Monoclinic RbCrV2O7 from first principles

The starting structure is Materials Project mp-557660.

VASP relaxed the atoms and the lattice in PBE+U, with PBE PAW potentials (O, V_pv, Cr_pv, Rb_sv), a 520 eV cutoff, Gaussian smearing of 0.05 eV, U = 3.25 eV on V d, U = 3.7 eV on Cr d and 3×5×3 k-points along the computed cell's own vectors. r2SCAN was run once at that geometry, with no U, from the same starting spins. Its potential for Cr has the 3p shell in the core. The spins are collinear and spin–orbit coupling is left out, so no moment has an orbital part. An atom's moment is the part within a sphere round it, so the atoms' moments needn't add up to the cell's. In a test, such moments on V to Ni lay typically 0.2 to 0.4 μB from measured ordered moments. In a test, a search of spin orders like the one below ended with antiparallel spins for three in four known antiferromagnets, and with parallel ones for seven in eight ferromagnets.

Computing times, on virtual CPUs of a shared Intel Xeon server
Method | k-points | Work | Runs | Total CPU time
PBE+U (VASP) | 3×5×3 | 1 cell of 22 atoms, relaxed | 3 | 64 min
r2SCAN (VASP) | 3×5×3 | 1 cell of 22 atoms, fixed geometry | 1 | 62 min
A total includes any relaxation, mostly from another method's geometry, and further runs for band edges, spin states, other properties or references, whose cells and meshes can differ.

The PBE+U formation energy is against the pure elements, each relaxed by the same method but with no U on V or Cr. It includes the fitted corrections of Wang et al. (2021) that the Materials Project uses: −0.687 eV for each O, −1.700 eV for each V and −1.999 eV for each Cr. In a test on known compounds, such values lay typically 0.05 eV per atom from measured enthalpies, and over 0.18 in one case of ten. It doesn't show whether the crystal is stable against other compounds.

Property | Method and value
Net spin moment of the 22-atom cell | PBE+U gives 6.00 μB, r2SCAN gives 6.00 μB
Formation energy | PBE+U gives −2.373 eV/atom
Volume | PBE+U gives 13.35 Å³ per atom

In PBE+U the state given has parallel spins, and a gap at the computed k-points. Its spins started with sizes of 3 μB on V and 4 μB on Cr. The crystal was first relaxed from a start with parallel spins, and one other pattern of signs was then tried at that geometry. The first state is the one given. The other had antiparallel spins that cancel, and lay 7 meV per atom of Cr above it. So small a difference leaves the true order open. The relaxation kept the symmetry of the atoms and their starting spins. Any distortions of under 0.02 Å were then averaged out.

The crystal is monoclinic (P2/c). Its 22-atom cell in extended XYZ format, in Å:
22
Lattice="8.6401 0 0.0113 0 4.9583 0 -1.3485 0 6.8539" pbc="T T T"
O -0.337 3.55 1.713
O -1.011 1.409 5.14
O 0.423 3.363 6.703
O 6.195 3.363 3.589
O 6.869 1.595 0.162
O 1.097 1.595 3.276
O 0.127 4.174 4.191
O 0.801 0.784 0.764
O 6.49 4.174 6.101
O 7.164 0.784 2.674
O 2.449 4.342 2.601
O 4.843 0.616 4.265
O 5.517 4.342 0.838
O 1.774 0.616 6.027
V 7.033 0.016 0.866
V 0.259 4.942 5.999
V 6.359 4.942 4.293
V 0.933 0.016 2.573
Cr -0.674 2.479 3.427
Cr 0 2.479 0
Rb 3.309 3.033 5.146
Rb 3.983 1.925 1.719

Spin moments in μB, in the same order of atoms:
PBE+U: −0.03 −0.03 −0.04 −0.04 −0.04 −0.04 −0.01 −0.01 −0.01 −0.01 −0.01 −0.01 −0.01 −0.01 0.08 0.08 0.08 0.08 2.92 2.92 0.00 0.00
r2SCAN: −0.02 −0.02 −0.04 −0.04 −0.04 −0.04 0.00 0.00 0.00 0.00 −0.01 −0.01 −0.01 −0.01 0.11 0.11 0.11 0.11 2.83 2.83 0.00 0.00